Relaxed structures: MgHgSe2

In MgHgSe2, one Mg atom in 10 was replaced by Ga or Ag. All runs used one cell of 40 atoms, in which the atoms and the lattice relaxed.

MgHgSe2 (I-42d), relaxed in r2SCAN+D3(BJ):
{"group": "I-42d", "cell": {"a": 6.006, "c": 12.133}, "sites": [["Hg", "4b", 0, 0, 0.5], ["Mg", "4a", 0, 0, 0], ["Se", "8d", 0.2342, 0.25, 0.125]]}

Ga substituting for Mg in MgHgSe2 (I-42d), 1 in 10, relaxed in r2SCAN:
{"group": "I-4", "cell": {"a": 13.54, "c": 12.181}, "sites": [["Ga", "2b", 0, 0, 0.5], ["Hg", "2a", 0, 0, 0], ["Hg", "2d", 0, 0.5, 0.75], ["Hg", "8g", 0.1021, 0.8011, 0.2504], ["Hg", "8g", 0.103, 0.3038, 0.506], ["Mg", "2c", 0, 0.5, 0.25], ["Mg", "8g", 0.0977, 0.8021, 0.7459], ["Mg", "8g", 0.0985, 0.2994, 0.0006], ["Se", "8g", 0.0444, 0.6477, 0.1267], ["Se", "8g", 0.046, 0.156, 0.8745], ["Se", "8g", 0.0496, 0.1395, 0.3838], ["Se", "8g", 0.0575, 0.6528, 0.6245], ["Se", "8g", 0.2401, 0.245, 0.1279]]}

Ga substituting for Mg in MgHgSe2 (I-42d), 1 in 10, relaxed in PBEsol:
{"group": "I-4", "cell": {"a": 13.45, "c": 12.156}, "sites": [["Ga", "2b", 0, 0, 0.5], ["Hg", "2a", 0, 0, 0], ["Hg", "2d", 0, 0.5, 0.75], ["Hg", "8g", 0.1022, 0.8014, 0.2507], ["Hg", "8g", 0.1027, 0.3031, 0.505], ["Mg", "2c", 0, 0.5, 0.25], ["Mg", "8g", 0.0979, 0.8019, 0.746], ["Mg", "8g", 0.0983, 0.2996, 0.0007], ["Se", "8g", 0.046, 0.6485, 0.1269], ["Se", "8g", 0.0465, 0.1548, 0.8746], ["Se", "8g", 0.0489, 0.1409, 0.3836], ["Se", "8g", 0.056, 0.652, 0.6244], ["Se", "8g", 0.2415, 0.2457, 0.1274]]}

Ag substituting for Mg in MgHgSe2 (I-42d), 1 in 10, relaxed in r2SCAN:
{"group": "I-4", "cell": {"a": 13.525, "c": 12.179}, "sites": [["Ag", "2b", 0, 0, 0.5], ["Hg", "2a", 0, 0, 0], ["Hg", "2d", 0, 0.5, 0.75], ["Hg", "8g", 0.098, 0.7982, 0.2498], ["Hg", "8g", 0.0994, 0.2976, 0.4982], ["Mg", "2c", 0, 0.5, 0.25], ["Mg", "8g", 0.0992, 0.7994, 0.7511], ["Mg", "8g", 0.1012, 0.2998, 0.9996], ["Se", "8g", 0.0432, 0.6461, 0.1235], ["Se", "8g", 0.0482, 0.1557, 0.8749], ["Se", "8g", 0.0536, 0.1454, 0.3724], ["Se", "8g", 0.0554, 0.6532, 0.6249], ["Se", "8g", 0.2451, 0.2474, 0.1253]]}

Ag substituting for Mg in MgHgSe2 (I-42d), 1 in 10, relaxed in PBEsol:
{"group": "I-4", "cell": {"a": 13.441, "c": 12.129}, "sites": [["Ag", "2b", 0, 0, 0.5], ["Hg", "2a", 0, 0, 0], ["Hg", "2d", 0, 0.5, 0.75], ["Hg", "8g", 0.0974, 0.7982, 0.2504], ["Hg", "8g", 0.0999, 0.298, 0.4983], ["Mg", "2c", 0, 0.5, 0.25], ["Mg", "8g", 0.0992, 0.8001, 0.7503], ["Mg", "8g", 0.1013, 0.2995, 0.9994], ["Se", "8g", 0.0444, 0.6469, 0.1235], ["Se", "8g", 0.0489, 0.1542, 0.8745], ["Se", "8g", 0.0524, 0.1451, 0.3746], ["Se", "8g", 0.0542, 0.6526, 0.6248], ["Se", "8g", 0.2461, 0.2479, 0.1257]]}

Ag substituting for Mg in MgHgSe2 (I-42d), 1 in 10, relaxed in r2SCAN+D3(BJ):
{"group": "I-4", "cell": {"a": 13.445, "c": 12.116}, "sites": [["Ag", "2b", 0, 0, 0.5], ["Hg", "2a", 0, 0, 0], ["Hg", "2d", 0, 0.5, 0.75], ["Hg", "8g", 0.0981, 0.798, 0.2497], ["Hg", "8g", 0.0994, 0.2975, 0.4982], ["Mg", "2c", 0, 0.5, 0.25], ["Mg", "8g", 0.0991, 0.7994, 0.7512], ["Mg", "8g", 0.1013, 0.2997, 0.9996], ["Se", "8g", 0.0431, 0.646, 0.1233], ["Se", "8g", 0.0482, 0.1558, 0.8749], ["Se", "8g", 0.0536, 0.1451, 0.3722], ["Se", "8g", 0.0555, 0.6533, 0.6249], ["Se", "8g", 0.245, 0.2473, 0.1253]]}
